Relaxed structures: CuBiSF2

Films of CuBiSF2 with (100) faces were cut to different thicknesses. Each has the bulk's composition, and bare surfaces. Indices refer to the conventional cell of the ordered crystal (Cmcm). The in-plane lattice was held at the bulk's, and all atoms relaxed.

CuBiSF2 (Cmcm), relaxed in PBEsol:
{"group": "Cmcm", "cell": {"a": 3.842, "b": 12.552, "c": 7.218}, "sites": [["Bi", "4c", 0, 0.2594, 0.75], ["Cu", "4a", 0, 0, 0], ["F", "8f", 0, 0.3149, 0.0616], ["S", "4c", 0, 0.087, 0.25]]}

The (100) surface of CuBiSF2 (Cmcm), 3.8 Å film, relaxed in HSE06:
20
Lattice="13.2636 0 0 0 7.2065 0 0 0 14.9211" pbc="T T F"
S 5.463 1.802 6.048
S 7.801 5.405 6.048
Cu 6.632 0 6.331
Cu 6.632 3.603 6.331
F 2.41 0.468 6.652
F 2.41 3.135 6.652
F 10.853 4.071 6.652
F 10.853 6.739 6.652
Bi 10.297 1.802 7.12
Bi 2.967 5.405 7.12
Bi 3.665 1.802 7.801
Bi 9.598 5.405 7.801
F 9.042 0.468 8.269
F 9.042 3.135 8.269
F 4.222 4.071 8.269
F 4.222 6.739 8.269
Cu 0 0 8.59
Cu 0 3.603 8.59
S 12.095 1.802 8.873
S 1.169 5.405 8.873

The (100) surface of CuBiSF2 (Cmcm), 3.8 Å film, relaxed in PBEsol:
20
Lattice="12.5519 0 0 0 7.2175 0 0 0 14.9211" pbc="T T F"
S 5.197 1.804 6.078
S 7.355 5.413 6.078
Cu 6.276 0 6.393
Cu 6.276 3.609 6.393
F 2.204 0.431 6.614
F 2.204 3.178 6.614
F 10.347 4.039 6.614
F 10.347 6.787 6.614
Bi 9.652 1.804 7.088
Bi 2.9 5.413 7.088
Bi 3.376 1.804 7.833
Bi 9.176 5.413 7.833
F 8.48 0.431 8.307
F 8.48 3.178 8.307
F 4.072 4.039 8.307
F 4.072 6.787 8.307
Cu 0 0 8.528
Cu 0 3.609 8.528
S 11.473 1.804 8.843
S 1.079 5.413 8.843

The (100) surface of CuBiSF2 (Cmcm), 3.8 Å film, relaxed in r2SCAN:
20
Lattice="12.6301 0 0 0 7.2511 0 0 0 14.9211" pbc="T T F"
S 5.22 1.813 6.102
S 7.41 5.438 6.102
Cu 6.315 0 6.416
Cu 6.315 3.626 6.416
F 2.208 0.461 6.684
F 2.208 3.165 6.684
F 10.422 4.086 6.684
F 10.422 6.79 6.684
Bi 9.734 1.813 7.051
Bi 2.896 5.438 7.051
Bi 3.419 1.813 7.87
Bi 9.211 5.438 7.87
F 8.523 0.461 8.237
F 8.523 3.165 8.237
F 4.107 4.086 8.237
F 4.107 6.79 8.237
Cu 0 0 8.505
Cu 0 3.626 8.505
S 11.535 1.813 8.819
S 1.095 5.438 8.819

The (100) surface of CuBiSF2 (Cmcm), 5.8 Å film, relaxed in HSE06:
30
Lattice="13.2636 0 0 0 7.2065 0 0 0 16.8422" pbc="T T F"
F 11.354 0.216 5.761
F 11.354 3.387 5.761
F 1.909 3.82 5.761
F 1.909 6.99 5.761
S 5.46 1.802 6.444
S 7.803 5.405 6.444
Bi 10.299 1.802 6.463
Bi 2.964 5.405 6.463
Cu 6.632 0 6.676
Cu 6.632 3.603 6.676
Cu 0 0 8.421
F 9.339 0.454 8.421
Bi 3.87 1.802 8.421
S 12.06 1.802 8.421
F 9.339 3.149 8.421
Cu 0 3.603 8.421
F 3.925 4.057 8.421
S 1.203 5.405 8.421
Bi 9.393 5.405 8.421
F 3.925 6.753 8.421
Cu 6.632 0 10.166
Cu 6.632 3.603 10.166
S 5.46 1.802 10.398
Bi 10.299 1.802 10.379
Bi 2.964 5.405 10.379
S 7.803 5.405 10.398
F 11.354 0.216 11.081
F 11.354 3.387 11.081
F 1.909 3.82 11.081
F 1.909 6.99 11.081

The (100) surface of CuBiSF2 (Cmcm), 5.8 Å film, relaxed in PBEsol:
30
Lattice="12.5519 0 0 0 7.2175 0 0 0 16.8422" pbc="T T F"
F 10.626 0.143 5.856
F 10.626 3.466 5.856
F 1.925 3.752 5.856
F 1.925 7.075 5.856
S 5.187 1.804 6.479
Bi 9.593 1.804 6.488
Bi 2.959 5.413 6.488
S 7.365 5.413 6.479
Cu 6.276 0 6.827
Cu 6.276 3.609 6.827
Cu 0 0 8.421
F 8.747 0.46 8.421
Bi 3.52 1.804 8.421
S 11.426 1.804 8.421
F 8.747 3.149 8.421
Cu 0 3.609 8.421
F 3.805 4.069 8.421
S 1.125 5.413 8.421
Bi 9.032 5.413 8.421
F 3.805 6.758 8.421
Cu 6.276 0 10.016
Cu 6.276 3.609 10.016
S 5.187 1.804 10.363
Bi 9.593 1.804 10.354
Bi 2.959 5.413 10.354
S 7.365 5.413 10.363
F 10.626 0.143 10.986
F 10.626 3.466 10.986
F 1.925 3.752 10.986
F 1.925 7.075 10.986

The (100) surface of CuBiSF2 (Cmcm), 5.8 Å film, relaxed in r2SCAN:
30
Lattice="12.6301 0 0 0 7.2511 0 0 0 16.8422" pbc="T T F"
F 10.736 0.162 5.874
F 10.736 3.464 5.874
F 1.894 3.787 5.874
F 1.894 7.089 5.874
S 5.209 1.813 6.484
Bi 9.681 1.813 6.482
Bi 2.949 5.438 6.482
S 7.421 5.438 6.484
Cu 6.315 0 6.812
Cu 6.315 3.626 6.812
Cu 0 0 8.421
F 8.815 0.454 8.421
Bi 3.536 1.813 8.421
S 11.496 1.813 8.421
F 8.815 3.171 8.421
Cu 0 3.626 8.421
F 3.815 4.08 8.421
S 1.135 5.438 8.421
Bi 9.094 5.438 8.421
F 3.815 6.797 8.421
Cu 6.315 0 10.03
Cu 6.315 3.626 10.03
S 5.209 1.813 10.358
Bi 9.681 1.813 10.361
Bi 2.949 5.438 10.361
S 7.421 5.438 10.358
F 10.736 0.162 10.969
F 10.736 3.464 10.969
F 1.894 3.787 10.969
F 1.894 7.089 10.969

The (100) surface of CuBiSF2 (Cmcm), 7.7 Å film, relaxed in HSE06:
40
Lattice="13.2636 0 0 0 7.2065 0 0 0 18.7633" pbc="T T F"
S 5.472 1.802 6.055
S 7.791 5.405 6.055
Cu 6.632 0 6.336
Cu 6.632 3.603 6.336
F 2.42 0.411 6.44
F 2.42 3.192 6.44
F 10.843 4.014 6.44
F 10.843 6.796 6.44
Bi 10.227 1.802 6.827
Bi 3.037 5.405 6.827
Bi 3.586 1.802 7.739
Bi 9.677 5.405 7.739
F 9.119 0.5 8.164
F 9.119 3.104 8.164
F 4.145 4.103 8.164
F 4.145 6.707 8.164
Cu 0 0 8.32
Cu 0 3.603 8.32
S 12.104 1.802 8.53
S 1.159 5.405 8.53
S 5.472 1.802 10.233
S 7.791 5.405 10.233
Cu 6.632 0 10.443
Cu 6.632 3.603 10.443
F 2.487 0.5 10.599
F 2.487 3.104 10.599
F 10.777 4.103 10.599
F 10.777 6.707 10.599
Bi 10.218 1.802 11.025
Bi 3.046 5.405 11.025
Bi 3.595 1.802 11.937
Bi 9.669 5.405 11.937
F 9.052 0.411 12.323
F 9.052 3.192 12.323
F 4.212 4.014 12.323
F 4.212 6.796 12.323
Cu 0 0 12.428
Cu 0 3.603 12.428
S 12.104 1.802 12.709
S 1.159 5.405 12.709

The (100) surface of CuBiSF2 (Cmcm), 7.7 Å film, relaxed in PBEsol:
40
Lattice="12.5519 0 0 0 7.2175 0 0 0 18.7633" pbc="T T F"
S 5.212 1.804 6.188
S 7.34 5.413 6.188
Cu 6.276 0 6.525
F 2.255 0.346 6.49
F 2.255 3.262 6.49
Cu 6.276 3.609 6.525
F 10.296 3.955 6.49
F 10.296 6.871 6.49
Bi 9.543 1.804 6.862
Bi 3.009 5.413 6.862
Bi 3.299 1.804 7.886
Bi 9.253 5.413 7.886
F 8.555 0.485 8.316
F 8.555 3.123 8.316
F 3.997 4.094 8.316
F 3.997 6.732 8.316
Cu 0 0 8.441
Cu 0 3.609 8.441
S 11.461 1.804 8.583
S 1.091 5.413 8.583
S 5.185 1.804 10.181
S 7.367 5.413 10.181
Cu 6.276 0 10.322
Cu 6.276 3.609 10.322
F 2.279 0.485 10.447
F 2.279 3.123 10.447
F 10.273 4.094 10.447
F 10.273 6.732 10.447
Bi 9.575 1.804 10.877
Bi 2.977 5.413 10.877
Bi 3.267 1.804 11.902
Bi 9.285 5.413 11.902
Cu 0 0 12.238
Cu 0 3.609 12.238
F 8.531 0.346 12.273
F 8.531 3.262 12.273
F 4.021 3.955 12.273
F 4.021 6.871 12.273
S 11.488 1.804 12.576
S 1.064 5.413 12.576

The (100) surface of CuBiSF2 (Cmcm), 7.7 Å film, relaxed in r2SCAN:
40
Lattice="12.6301 0 0 0 7.2511 0 0 0 18.7633" pbc="T T F"
S 5.241 1.813 6.194
S 7.389 5.438 6.194
Cu 6.315 0 6.54
F 2.252 0.372 6.485
F 2.252 3.254 6.485
Cu 6.315 3.626 6.54
F 10.378 3.997 6.485
F 10.378 6.879 6.485
Bi 9.641 1.813 6.83
Bi 2.989 5.438 6.83
Bi 3.304 1.813 7.855
Bi 9.326 5.438 7.855
F 8.632 0.495 8.252
F 8.632 3.131 8.252
F 3.998 4.121 8.252
F 3.998 6.756 8.252
Cu 0 0 8.396
Cu 0 3.626 8.396
S 11.539 1.813 8.553
S 1.091 5.438 8.553
S 5.224 1.813 10.21
S 7.406 5.438 10.21
Cu 6.315 0 10.368
Cu 6.315 3.626 10.368
F 2.317 0.495 10.511
F 2.317 3.131 10.511
F 10.313 4.121 10.511
F 10.313 6.756 10.511
Bi 9.619 1.813 10.908
Bi 3.011 5.438 10.908
Bi 3.326 1.813 11.933
Bi 9.304 5.438 11.933
Cu 0 0 12.224
Cu 0 3.626 12.224
F 8.567 0.372 12.278
F 8.567 3.254 12.278
F 4.063 3.997 12.278
F 4.063 6.879 12.278
S 11.556 1.813 12.569
S 1.074 5.438 12.569
